Computed properties of CsPCl6 (F-43m)

This crystal was derived from CsVCl6 (R-3m) by relaxing it anew from a structure of space group F-43m, then replacing V by P.

Method
Our DFT code relaxed the cell in HSE06, with our DFT code's soft PAW datasets, plane waves to 420 eV, Gaussian smearing of 0.02 eV. A copy was also relaxed with r2SCAN (our DFT code) and the machine-learned potential PET-OMat-S.

Computing times, on virtual CPUs of a shared AMD EPYC server
Method | k-points | One run
HSE06 (our DFT code) | 4×4×4 | 45 s on 2 CPUs
r2SCAN (our DFT code) | 4×4×4 | 20 s on 1 CPU
SCAN (VASP) | 4×4×4 | not given
MS-B86bl (VASP) | 4×4×4 | not given
RS-DDH (VASP) | 2×2×2 | not given
HSE06+BSE (VASP) | 5×5×5 | not given
PET-OMat-S | n/a | under 1 s on 1 CPU
One run is the wall time to compute the 8-atom cell from scratch, at fixed geometry with those k-points, plus any analysis of its bands, orbitals and charges, which differs between methods. One run of RS-DDH (VASP) leaves out the run for its permittivity. The time of a method with +BSE in its name includes its semilocal bands and screening, but not the run whose gap it borrows.

The formation energy's elemental references include orthorhombic P.

Properties
Property | Method and value
Band gap (eV) | HSE06 gives 3.26, r2SCAN gives 2.06
Formation energy (eV/atom) | HSE06 gives −1.024, r2SCAN gives −1.127, PET-OMat-S gives −1.158
Volume per atom (Å³) | HSE06 gives 35.57, r2SCAN gives 33.38, PET-OMat-S gives 35.96
Bulk modulus (GPa) | HSE06 gives 5, r2SCAN gives 6, PET-OMat-S gives 5

In HSE06 the gap is direct. Local-orbital LDA in the program SIESTA disagrees on the volume per atom, giving 26.33 Å³. The hybrid RS-DDH in the program VASP disagrees on the band gap, giving 5.51 eV. Excitons were added by the Bethe-Salpeter equation (HSE06+BSE, in VASP), on r2SCAN bands moved rigidly to the gap of HSE06. In tests, such excitons' binding energies lay 10 to 90% above those of published calculations. The ions are held still. In a polar crystal their screening weakens the real binding, at times severalfold if it is well under 1 eV. HSE06's gap is often 1 to 3 eV too narrow in a wide-gap crystal, and about 1 eV in a thin film, which puts the excitons too low by as much, and an index up to 15% too high. In HSE06+BSE, the lowest direct exciton's binding energy is 2.50 eV and the lowest bright exciton's energy is 1.81 eV. The binding energy counts from the smallest direct gap, and that exciton is dark or weak.

Stability
At 0 K, PBEsol in our DFT code finds no imaginary vibration at the zone centre.

Structure
The crystal is cubic (F-43m). Its primitive cell in JSON:
{"lattice_angstrom": [[0.0, 5.2204, 5.2204], [5.2204, 0.0, 5.2204], [5.2204, 5.2204, 0.0]], "species": ["Cl", "Cl", "Cl", "Cl", "Cl", "Cl", "P", "Cs"], "fractional": [[0.9557, 0.5443, 0.5443], [0.9557, 0.9557, 0.5443], [0.5443, 0.9557, 0.9557], [0.5443, 0.5443, 0.9557], [0.5443, 0.9557, 0.5443], [0.9557, 0.5443, 0.9557], [0.75, 0.75, 0.75], [0.0, 0.0, 0.0]]}